Relaxed structures: Ga5AlAs6

One point defect at a time was put into Ga5AlAs6: Al vacancy; Ga vacancy (site 1 of 5); As vacancy (site 3 of 6). The perfect cell has 48 atoms. Its lattice was held, and the atoms relaxed.

Ga5AlAs6 (P3m1), relaxed in PBEsol (GPAW):
{"group": "P3m1", "cell": {"a": 4.024, "c": 19.687}, "sites": [["Al", "1c", "2/3", "1/3", 0.3336], ["As", "1a", 0, 0, 0.3745], ["As", "1a", 0, 0, 0.875], ["As", "1b", "1/3", "2/3", 0.0417], ["As", "1b", "1/3", "2/3", 0.5416], ["As", "1c", "2/3", "1/3", 0.2086], ["As", "1c", "2/3", "1/3", 0.7083], ["Ga", "1a", 0, 0, 0.0001], ["Ga", "1a", 0, 0, 0.4999], ["Ga", "1b", "1/3", "2/3", 0.1666], ["Ga", "1b", "1/3", "2/3", 0.6667], ["Ga", "1c", "2/3", "1/3", 0.8334]]}

A neutral Al vacancy in Ga5AlAs6 (P3m1), 48-atom cell, spin-polarized, relaxed in PBEsol (GPAW):
{"group": "P3m1", "cell": {"a": 8.049, "c": 19.687}, "sites": [["Al", "3d", 0.5028, 0.0056, 0.6649], ["As", "1a", 0, 0, 0.2925], ["As", "1a", 0, 0, 0.7738], ["As", "1b", "1/3", "2/3", 0.1229], ["As", "1b", "1/3", "2/3", 0.6272], ["As", "1c", "2/3", "1/3", 0.4633], ["As", "1c", "2/3", "1/3", 0.9574], ["As", "3d", 0.0011, 0.5005, 0.7904], ["As", "3d", 0.1651, 0.3303, 0.9553], ["As", "3d", 0.1661, 0.3323, 0.4603], ["As", "3d", 0.3074, 0.1537, 0.6312], ["As", "3d", 0.3331, 0.1665, 0.1248], ["As", "3d", 0.5003, 0.0005, 0.2927], ["Ga", "1a", 0, 0, 0.1667], ["Ga", "1b", "1/3", "2/3", 0.5022], ["Ga", "1b", "1/3", "2/3", 0.9957], ["Ga", "1c", "2/3", "1/3", 0.337], ["Ga", "1c", "2/3", "1/3", 0.8315], ["Ga", "3d", 0.0007, 0.5004, 0.1666], ["Ga", "3d", 0.1613, 0.3226, 0.8284], ["Ga", "3d", 0.1666, 0.3332, 0.3348], ["Ga", "3d", 0.3301, 0.165, 0.5064], ["Ga", "3d", 0.333, 0.1665, 0.9988]]}

A neutral Ga vacancy (site 1 of 5) in Ga5AlAs6 (P3m1), 48-atom cell, spin-polarized, relaxed in PBEsol (GPAW):
{"group": "P3m1", "cell": {"a": 8.049, "c": 19.687}, "sites": [["Al", "1a", 0, 0, 0.6698], ["Al", "3d", 0.0002, 0.5001, 0.6679], ["As", "1a", 0, 0, 0.2908], ["As", "1a", 0, 0, 0.7965], ["As", "1b", "1/3", "2/3", 0.1065], ["As", "1b", "1/3", "2/3", 0.6262], ["As", "1c", "2/3", "1/3", 0.4562], ["As", "1c", "2/3", "1/3", 0.9605], ["As", "3d", 0.0012, 0.5006, 0.7935], ["As", "3d", 0.003, 0.5015, 0.2886], ["As", "3d", 0.1668, 0.3336, 0.4581], ["As", "3d", 0.1816, 0.3632, 0.9648], ["As", "3d", 0.3329, 0.1664, 0.6264], ["As", "3d", 0.3345, 0.1672, 0.1237], ["Ga", "1a", 0, 0, 0.1648], ["Ga", "1b", "1/3", "2/3", 0.5002], ["Ga", "1c", "2/3", "1/3", 0.3291], ["Ga", "1c", "2/3", "1/3", 0.8357], ["Ga", "3d", 0.0113, 0.5056, 0.1616], ["Ga", "3d", 0.1668, 0.3337, 0.3322], ["Ga", "3d", 0.1681, 0.3362, 0.8396], ["Ga", "3d", 0.3256, 0.1628, 0.998], ["Ga", "3d", 0.3341, 0.167, 0.5001]]}

A neutral As vacancy (site 3 of 6) in Ga5AlAs6 (P3m1), 48-atom cell, spin-polarized, relaxed in PBEsol (GPAW):
47
Lattice="8.0488 0 0 -4.0244 6.9704 0 0 0 19.6873" pbc="T T T"
Ga 4.012 0.01 0.004
Ga 8.034 0.017 0.01
Ga 1.992 3.494 0.01
Ga 6.018 3.499 0.07
As 3.989 0.023 2.479
As 8.009 0.029 2.482
As 1.969 3.509 2.482
As 5.983 3.519 2.591
Ga -0.021 2.338 3.347
Ga 1.973 5.834 3.313
Ga 3.937 2.323 3.372
Ga -2.053 5.888 3.372
As -0.061 2.361 5.833
As 1.99 5.824 5.769
As 3.816 2.286 5.867
As -2.082 6.011 5.867
Ga 5.92 1.207 6.512
Ga 4.042 4.639 6.544
Ga -0.095 4.729 6.512
Ga 1.801 1.286 7.162
As 6.098 1.203 8.973
As -0.003 4.577 8.973
As 3.995 4.666 8.993
Ga 0.254 0.12 9.545
Ga 2.037 3.209 9.545
Ga 5.986 3.517 9.837
Ga 0.381 6.753 9.949
As 0.094 0.009 12.114
As 2.053 3.403 12.114
As -1.966 3.461 12.3
As 0.057 6.94 12.347
Al 2.136 5.739 12.984
Al 0.068 2.287 13.06
Al 4.048 2.331 13.079
Al -2.005 5.788 13.079
As 0.019 2.315 15.537
As 2.051 5.789 15.508
As 4.03 2.318 15.554
As -2.002 5.81 15.554
Ga 2.019 1.16 16.399
Ga 6.05 1.151 16.371
Ga 0.018 4.644 16.371
Ga 4.044 4.638 16.409
As 2.001 1.171 18.865
As 6.025 1.18 18.863
As -0.02 4.651 18.863
As 4.015 4.655 18.885
